Relaxed structures: GaAl3N4

In GaAl3N4, one Ga atom in 4 was replaced by Si, Zn or Ge. All runs used one cell of 32 atoms, in which the atoms and the lattice relaxed.

Si substituting for Ga in GaAl3N4 (P3m1), 1 in 4, relaxed in PBEsol (VASP):
{"group": "P3m1", "cell": {"a": 6.256, "c": 10.067}, "sites": [["Al", "1a", 0, 0, 0.2485], ["Al", "1b", "1/3", "2/3", 0.006], ["Al", "1b", "1/3", "2/3", 0.4985], ["Al", "3d", 0.3302, 0.1651, 0.4965], ["Al", "3d", 0.3346, 0.1673, 0.0008], ["Al", "3d", 0.5004, 0.0007, 0.25], ["Ga", "3d", 0.502, 0.004, 0.7525], ["N", "1a", 0, 0, 0.4351], ["N", "1a", 0, 0, 0.9277], ["N", "1b", "1/3", "2/3", 0.1947], ["N", "1b", "1/3", "2/3", 0.6873], ["N", "3d", 0.002, 0.501, 0.9476], ["N", "3d", 0.3052, 0.1526, 0.6877], ["N", "3d", 0.3318, 0.1659, 0.1894], ["N", "3d", 0.5007, 0.0014, 0.4403], ["Si", "1a", 0, 0, 0.7477]]}

Zn substituting for Ga in GaAl3N4 (P3m1), 1 in 4, relaxed in PBEsol (VASP):
{"group": "P3m1", "cell": {"a": 6.248, "c": 10.141}, "sites": [["Al", "1a", 0, 0, 0.2483], ["Al", "1b", "1/3", "2/3", 0.0033], ["Al", "1b", "1/3", "2/3", 0.4956], ["Al", "3d", 0.0001, 0.5001, 0.2499], ["Al", "3d", 0.3321, 0.1661, 0.0041], ["Al", "3d", 0.3335, 0.1668, 0.4949], ["Ga", "3d", 0.0001, 0.5, 0.7524], ["N", "1a", 0, 0, 0.4367], ["N", "1a", 0, 0, 0.9523], ["N", "1b", "1/3", "2/3", 0.1906], ["N", "1b", "1/3", "2/3", 0.6844], ["N", "3d", 0.001, 0.5005, 0.4372], ["N", "3d", 0.3348, 0.1674, 0.1919], ["N", "3d", 0.3402, 0.1701, 0.6821], ["N", "3d", 0.5001, 0.0002, 0.9451], ["Zn", "1a", 0, 0, 0.756]]}

Ge substituting for Ga in GaAl3N4 (P3m1), 1 in 4, relaxed in PBEsol (VASP):
{"group": "P3m1", "cell": {"a": 6.274, "c": 10.143}, "sites": [["Al", "1a", 0, 0, 0.2501], ["Al", "1b", "1/3", "2/3", 0.0031], ["Al", "1b", "1/3", "2/3", 0.4958], ["Al", "3d", 0.0008, 0.5004, 0.2499], ["Al", "3d", 0.3353, 0.1676, 0.0051], ["Al", "3d", 0.3361, 0.168, 0.4944], ["Ga", "3d", 0.0011, 0.5006, 0.7515], ["Ge", "1a", 0, 0, 0.7504], ["N", "1a", 0, 0, 0.4387], ["N", "1a", 0, 0, 0.9476], ["N", "1b", "1/3", "2/3", 0.1903], ["N", "1b", "1/3", "2/3", 0.6844], ["N", "3d", 0.0017, 0.5009, 0.4372], ["N", "3d", 0.333, 0.1665, 0.6841], ["N", "3d", 0.3338, 0.1669, 0.1922], ["N", "3d", 0.5002, 0.0004, 0.9456]]}
